Relaxed structures: GaAlB2As4

In GaAlB2As4, one Al atom in 4 was replaced by Si or In. All runs used one cell of 32 atoms, in which the atoms and the lattice relaxed.

Si substituting for Al in GaAlB2As4 (Amm2), 1 in 4, relaxed in r2SCAN (VASP):
{"group": "Cmm2", "cell": {"a": 7.381, "b": 14.637, "c": 10.645}, "sites": [["Al", "2a", 0, 0, 0.9971], ["Al", "4e", 0, 0.2481, 0.5006], ["As", "4c", 0.25, 0.25, 0.1431], ["As", "4c", 0.25, 0.25, 0.6453], ["As", "4d", 0.2474, 0.5, 0.1401], ["As", "4d", 0.2499, 0, 0.6429], ["As", "4e", 0, 0.1243, 0.3532], ["As", "4e", 0, 0.1252, 0.8557], ["As", "4e", 0, 0.3739, 0.357], ["As", "4e", 0, 0.3763, 0.8596], ["B", "8f", 0.2464, 0.3742, 0.2497], ["B", "8f", 0.2487, 0.1236, 0.7517], ["Ga", "2a", 0, 0, 0.4993], ["Ga", "2b", 0, 0.5, 0.4998], ["Ga", "4e", 0, 0.2492, 0.0018], ["Si", "2b", 0, 0.5, 0.9994]]}

Si substituting for Al in GaAlB2As4 (Amm2), 1 in 4, relaxed in PBEsol (VASP):
{"group": "Cmm2", "cell": {"a": 7.358, "b": 14.584, "c": 10.643}, "sites": [["Al", "2a", 0, 0, 0.9971], ["Al", "4e", 0, 0.2478, 0.5006], ["As", "4c", 0.25, 0.25, 0.1437], ["As", "4c", 0.25, 0.25, 0.6465], ["As", "4d", 0.2476, 0.5, 0.1413], ["As", "4d", 0.2499, 0.5, 0.6436], ["As", "4e", 0, 0.1239, 0.3519], ["As", "4e", 0, 0.1253, 0.8545], ["As", "4e", 0, 0.3739, 0.3563], ["As", "4e", 0, 0.3759, 0.8587], ["B", "8f", 0.2462, 0.3744, 0.2496], ["B", "8f", 0.2494, 0.1236, 0.7519], ["Ga", "2a", 0, 0, 0.4996], ["Ga", "2b", 0, 0.5, 0.4998], ["Ga", "4e", 0, 0.2489, 0.0018], ["Si", "2b", 0, 0.5, 0.9994]]}

In substituting for Al in GaAlB2As4 (Amm2), 1 in 4, relaxed in r2SCAN (VASP):
{"group": "Cmm2", "cell": {"a": 7.351, "b": 14.689, "c": 10.863}, "sites": [["Al", "2a", 0, 0, 0.0011], ["Al", "4e", 0, 0.2519, 0.5006], ["As", "4c", 0.25, 0.25, 0.1429], ["As", "4c", 0.25, 0.25, 0.6415], ["As", "4d", 0.2389, 0, 0.151], ["As", "4d", 0.25, 0.5, 0.6421], ["As", "4e", 0, 0.1237, 0.8564], ["As", "4e", 0, 0.127, 0.3597], ["As", "4e", 0, 0.3697, 0.8495], ["As", "4e", 0, 0.3748, 0.3564], ["B", "8f", 0.2478, 0.1254, 0.2523], ["B", "8f", 0.249, 0.1259, 0.7478], ["Ga", "2a", 0, 0, 0.4997], ["Ga", "2b", 0, 0.5, 0.4993], ["Ga", "4e", 0, 0.249, 0.9993], ["In", "2b", 0, 0.5, 0.0008]]}

In substituting for Al in GaAlB2As4 (Amm2), 1 in 4, relaxed in PBEsol (VASP):
{"group": "Cmm2", "cell": {"a": 7.325, "b": 14.635, "c": 10.859}, "sites": [["Al", "2a", 0, 0, 0.001], ["Al", "4e", 0, 0.252, 0.5008], ["As", "4c", 0.25, 0.25, 0.1436], ["As", "4c", 0.25, 0.25, 0.6429], ["As", "4d", 0.239, 0, 0.1519], ["As", "4d", 0.25, 0.5, 0.6428], ["As", "4e", 0, 0.1236, 0.8553], ["As", "4e", 0, 0.127, 0.3587], ["As", "4e", 0, 0.3698, 0.849], ["As", "4e", 0, 0.3748, 0.3552], ["B", "8f", 0.248, 0.1255, 0.2522], ["B", "8f", 0.249, 0.1257, 0.7479], ["Ga", "2a", 0, 0, 0.4996], ["Ga", "2b", 0, 0.5, 0.4991], ["Ga", "4e", 0, 0.2488, 0.9992], ["In", "2b", 0, 0.5, 0.0009]]}
